Relaxed structures: Si3N4

A uniaxial stress strained Si3N4 along [0001]. Positive strain is tensile. The atoms and the rest of the lattice relaxed, so that the only stress is the imposed one.

Si3N4 (P31c), -0.8% uniaxial strain along [0001], relaxed in PBEsol (VASP):
{"group": "P31c", "cell": {"a": 7.788, "c": 5.59}, "sites": [["N", "2a", 0, 0, 0.4903], ["N", "2b", "1/3", "2/3", 0.1382], ["N", "6c", 0.0043, 0.3195, 0.2355], ["N", "6c", 0.0453, 0.656, 0.4689], ["Si", "6c", 0.083, 0.5706, 0.1954], ["Si", "6c", 0.0865, 0.2533, 0.4894]]}

Si3N4 (P31c), +0.8% uniaxial strain along [0001], relaxed in PBEsol (VASP):
{"group": "P31c", "cell": {"a": 7.759, "c": 5.68}, "sites": [["N", "2a", 0, 0, 0.0111], ["N", "2b", "1/3", "2/3", 0.3587], ["N", "6c", 0.0037, 0.3187, 0.2653], ["N", "6c", 0.0452, 0.6556, 0.0311], ["Si", "6c", 0.0819, 0.5709, 0.3032], ["Si", "6c", 0.0854, 0.2536, 0.0118]]}

Si3N4 (P31c), +1.6% uniaxial strain along [0001], relaxed in PBEsol (VASP):
{"group": "P31c", "cell": {"a": 7.745, "c": 5.725}, "sites": [["N", "2a", 0, 0, 0.4883], ["N", "2b", "1/3", "2/3", 0.143], ["N", "6c", 0.0035, 0.3183, 0.2342], ["N", "6c", 0.0451, 0.6553, 0.469], ["Si", "6c", 0.0814, 0.5711, 0.1975], ["Si", "6c", 0.0848, 0.2537, 0.4876]]}

Si3N4 (P31c), +1.6% uniaxial strain along [0001], other dimensions held, relaxed in PBEsol (VASP):
{"group": "P31c", "cell": {"a": 7.774, "c": 5.725}, "sites": [["N", "2a", 0, 0, 0.488], ["N", "2b", "1/3", "2/3", 0.1442], ["N", "6c", 0.0044, 0.3185, 0.2336], ["N", "6c", 0.045, 0.6552, 0.4693], ["Si", "6c", 0.0816, 0.571, 0.1976], ["Si", "6c", 0.0852, 0.2536, 0.4875]]}
